Relaxed structures: Hf2GeSiO8

Shear strain was applied to Hf2GeSiO8 between [001] and [100]. The strain is the decrease of the right angle between them, in hundredths of a radian. Indices refer to the conventional cell of the ordered crystal (Cmm2). On the tetragonal axes of the simpler crystal in which Si and Ge aren't told apart, [001] is of the type <001> and [100] is of the type <110>. Only the atoms relaxed in the strained cells.

Hf2GeSiO8 (Cmm2), relaxed in r2SCAN (VASP):
{"group": "Cmm2", "cell": {"a": 6.412, "b": 6.456, "c": 6.036}, "sites": [["Ge", "2b", 0, 0.5, 0.7371], ["Hf", "2a", 0, 0, 0.9948], ["Hf", "2b", 0, 0.5, 0.2612], ["O", "4d", 0.1823, 0, 0.2841], ["O", "4d", 0.1959, 0, 0.7247], ["O", "4e", 0, 0.2879, 0.5124], ["O", "4e", 0, 0.3144, 0.9782], ["Si", "2a", 0, 0, 0.508]]}

Hf2GeSiO8 (Cmm2), +1.8% shear strain between [001] and [100], relaxed in r2SCAN (VASP):
{"group": "Cm", "cell": {"a": 6.413, "b": 6.456, "c": 6.036, "beta": 91.03}, "sites": [["Ge", "2a", 0.0012, 0.5, 0.2629], ["Hf", "2a", 0.0002, 0.5, 0.7387], ["Hf", "2a", 0.0019, 0, 0.0052], ["O", "2a", 0.1821, 0, 0.7174], ["O", "2a", 0.1963, 0, 0.2771], ["O", "2a", 0.3045, 0.5, 0.2735], ["O", "2a", 0.3174, 0.5, 0.7145], ["O", "4b", 0.0005, 0.2879, 0.4876], ["O", "4b", 0.498, 0.1856, 0.0217], ["Si", "2a", 0.4995, 0.5, 0.492]]}

Hf2GeSiO8 (Cmm2), +1.8% shear strain between [001] and [100], relaxed in PBEsol (Quantum ESPRESSO):
{"group": "Cm", "cell": {"a": 6.428, "b": 6.473, "c": 6.051, "beta": 91.03}, "sites": [["Ge", "2a", 0.0012, 0.5, 0.2632], ["Hf", "2a", 0.0003, 0.5, 0.7388], ["Hf", "2a", 0.0024, 0, 0.0047], ["O", "2a", 0.1821, 0, 0.717], ["O", "2a", 0.1959, 0, 0.2772], ["O", "2a", 0.3048, 0.5, 0.2731], ["O", "2a", 0.3177, 0.5, 0.714], ["O", "4b", 0.0004, 0.2876, 0.4882], ["O", "4b", 0.4977, 0.1853, 0.022], ["Si", "2a", 0.4995, 0.5, 0.4917]]}

Hf2GeSiO8 (Cmm2), +3.6% shear strain between [001] and [100], relaxed in r2SCAN (VASP):
{"group": "Cm", "cell": {"a": 6.413, "b": 6.456, "c": 6.037, "beta": 92.06}, "sites": [["Ge", "2a", 0.0023, 0.5, 0.2629], ["Hf", "2a", 0.0003, 0.5, 0.7387], ["Hf", "2a", 0.0038, 0, 0.0051], ["O", "2a", 0.1819, 0, 0.7189], ["O", "2a", 0.1967, 0, 0.279], ["O", "2a", 0.3047, 0.5, 0.2718], ["O", "2a", 0.3171, 0.5, 0.7131], ["O", "4b", 0.0009, 0.2878, 0.4876], ["O", "4b", 0.4961, 0.1856, 0.0217], ["Si", "2a", 0.4991, 0.5, 0.492]]}

Hf2GeSiO8 (Cmm2), +3.6% shear strain between [001] and [100], relaxed in PBEsol (Quantum ESPRESSO):
{"group": "Cm", "cell": {"a": 6.429, "b": 6.473, "c": 6.052, "beta": 92.06}, "sites": [["Ge", "2a", 0.0024, 0.5, 0.2632], ["Hf", "2a", 0.0007, 0.5, 0.7387], ["Hf", "2a", 0.0049, 0, 0.0045], ["O", "2a", 0.182, 0, 0.7185], ["O", "2a", 0.1962, 0, 0.2795], ["O", "2a", 0.305, 0.5, 0.271], ["O", "2a", 0.3175, 0.5, 0.7125], ["O", "4b", 0.0009, 0.2875, 0.4882], ["O", "4b", 0.4952, 0.1854, 0.022], ["Si", "2a", 0.4991, 0.5, 0.4916]]}

Hf2GeSiO8 (Cmm2), +5.4% shear strain between [001] and [100], relaxed in r2SCAN (VASP):
{"group": "Cm", "cell": {"a": 6.415, "b": 6.456, "c": 6.038, "beta": 93.09}, "sites": [["Ge", "2a", 0.0027, 0.5, 0.2628], ["Hf", "2a", 0.0005, 0.5, 0.7386], ["Hf", "2a", 0.0053, 0, 0.0049], ["O", "2a", 0.1819, 0, 0.7204], ["O", "2a", 0.1973, 0, 0.2808], ["O", "2a", 0.3049, 0.5, 0.2702], ["O", "2a", 0.3169, 0.5, 0.7117], ["O", "4b", 0.0015, 0.2877, 0.4877], ["O", "4b", 0.4944, 0.1857, 0.0216], ["Si", "2a", 0.4987, 0.5, 0.4921]]}

Hf2GeSiO8 (Cmm2), +5.4% shear strain between [001] and [100], relaxed in PBEsol (Quantum ESPRESSO):
{"group": "Cm", "cell": {"a": 6.43, "b": 6.473, "c": 6.053, "beta": 93.09}, "sites": [["Ge", "2a", 0.0038, 0.5, 0.2633], ["Hf", "2a", 0.0012, 0.5, 0.7387], ["Hf", "2a", 0.0077, 0, 0.0042], ["O", "2a", 0.182, 0, 0.7199], ["O", "2a", 0.1965, 0, 0.2819], ["O", "2a", 0.3052, 0.5, 0.269], ["O", "2a", 0.3172, 0.5, 0.711], ["O", "4b", 0.0012, 0.2875, 0.4883], ["O", "4b", 0.4927, 0.1855, 0.0219], ["Si", "2a", 0.4986, 0.5, 0.4915]]}
